Relaxed structures: WMoO6

Biaxial strain was applied to a sheet of WMoO6 in its plane. Positive strain is tensile. Only the atoms relaxed in the strained cells.

A sheet of WMoO6, relaxed in HSE06 (VASP):
8
Lattice="3.6895 0 0 0 3.8224 0 0 0 19.3194" pbc="T T F"
O 0 2.87 6.502
W 0 2.948 8.181
O 0 0.921 8.431
O 1.845 2.763 8.722
O 0 2.783 10.626
O 1.845 0.802 10.921
Mo 1.845 2.529 11.157
O 1.845 2.657 12.805

A sheet of WMoO6, relaxed in HSE12s (VASP):
8
Lattice="3.675 0 0 0 3.7946 0 0 0 19.3194" pbc="T T F"
O 0 2.845 6.52
W 0 2.918 8.188
O 0 0.914 8.442
O 1.837 2.744 8.729
O 0 2.763 10.619
O 1.837 0.798 10.912
Mo 1.837 2.517 11.149
O 1.837 2.641 12.786

A sheet of WMoO6, -0.8% biaxial strain in its plane, relaxed in HSE06 (VASP):
8
Lattice="3.6602 0 0 0 3.7904 0 0 0 19.3194" pbc="T T F"
O 0 2.84 6.469
W 0 2.902 8.149
O 0 0.911 8.418
O 1.83 2.737 8.71
O 0 2.77 10.641
O 1.83 0.798 10.931
Mo 1.83 2.526 11.188
O 1.83 2.636 12.837

A sheet of WMoO6, -0.8% biaxial strain in its plane, relaxed in r2SCAN (VASP):
8
Lattice="3.6772 0 0 0 3.7928 0 0 0 19.3194" pbc="T T F"
O 0 2.835 6.456
W 0 2.885 8.148
O 0 0.911 8.431
O 1.839 2.742 8.709
O 0 2.773 10.64
O 1.839 0.797 10.913
Mo 1.839 2.545 11.191
O 1.839 2.643 12.857

A sheet of WMoO6, -0.8% biaxial strain in its plane, relaxed in HSE12s (VASP):
8
Lattice="3.6472 0 0 0 3.767 0 0 0 19.3194" pbc="T T F"
O 0 2.82 6.494
W 0 2.877 8.163
O 0 0.905 8.431
O 1.824 2.723 8.721
O 0 2.751 10.631
O 1.824 0.794 10.919
Mo 1.824 2.515 11.174
O 1.824 2.623 12.812

A sheet of WMoO6, +0.8% biaxial strain in its plane, relaxed in HSE06 (VASP):
8
Lattice="3.7192 0 0 0 3.8515 0 0 0 19.3194" pbc="T T F"
O 0 2.895 6.529
W 0 2.99 8.207
O 0 0.929 8.443
O 1.86 2.79 8.732
O 0 2.793 10.613
O 1.86 0.808 10.911
Mo 1.86 2.532 11.131
O 1.86 2.676 12.778

A sheet of WMoO6, +0.8% biaxial strain in its plane, relaxed in r2SCAN (VASP):
8
Lattice="3.7365 0 0 0 3.854 0 0 0 19.3194" pbc="T T F"
O 0 2.893 6.51
W 0 2.977 8.201
O 0 0.932 8.451
O 1.868 2.794 8.724
O 0 2.797 10.619
O 1.868 0.803 10.898
Mo 1.868 2.546 11.139
O 1.868 2.681 12.802

A sheet of WMoO6, +0.8% biaxial strain in its plane, relaxed in HSE12s (VASP):
8
Lattice="3.706 0 0 0 3.8278 0 0 0 19.3194" pbc="T T F"
O 0 2.874 6.552
W 0 2.966 8.219
O 0 0.923 8.455
O 1.853 2.774 8.742
O 0 2.776 10.604
O 1.853 0.803 10.901
Mo 1.853 2.52 11.119
O 1.853 2.663 12.754

A sheet of WMoO6, +1.6% biaxial strain in its plane, relaxed in HSE06 (VASP):
8
Lattice="3.7487 0 0 0 3.8821 0 0 0 19.3194" pbc="T T F"
O 0 2.92 6.555
W 0 3.034 8.232
O 0 0.936 8.454
O 1.874 2.821 8.742
O 0 2.802 10.6
O 1.874 0.813 10.904
Mo 1.874 2.534 11.106
O 1.874 2.698 12.751

A sheet of WMoO6, +1.6% biaxial strain in its plane, relaxed in r2SCAN (VASP):
8
Lattice="3.7661 0 0 0 3.8846 0 0 0 19.3194" pbc="T T F"
O 0 2.919 6.535
W 0 3.021 8.225
O 0 0.94 8.461
O 1.883 2.823 8.732
O 0 2.807 10.609
O 1.883 0.809 10.892
Mo 1.883 2.55 11.115
O 1.883 2.701 12.777

A sheet of WMoO6, +1.6% biaxial strain in its plane, relaxed in HSE12s (VASP):
8
Lattice="3.7355 0 0 0 3.8581 0 0 0 19.3194" pbc="T T F"
O 0 2.902 6.576
W 0 3.013 8.242
O 0 0.933 8.464
O 1.868 2.806 8.751
O 0 2.783 10.592
O 1.868 0.806 10.894
Mo 1.868 2.52 11.096
O 1.868 2.682 12.729
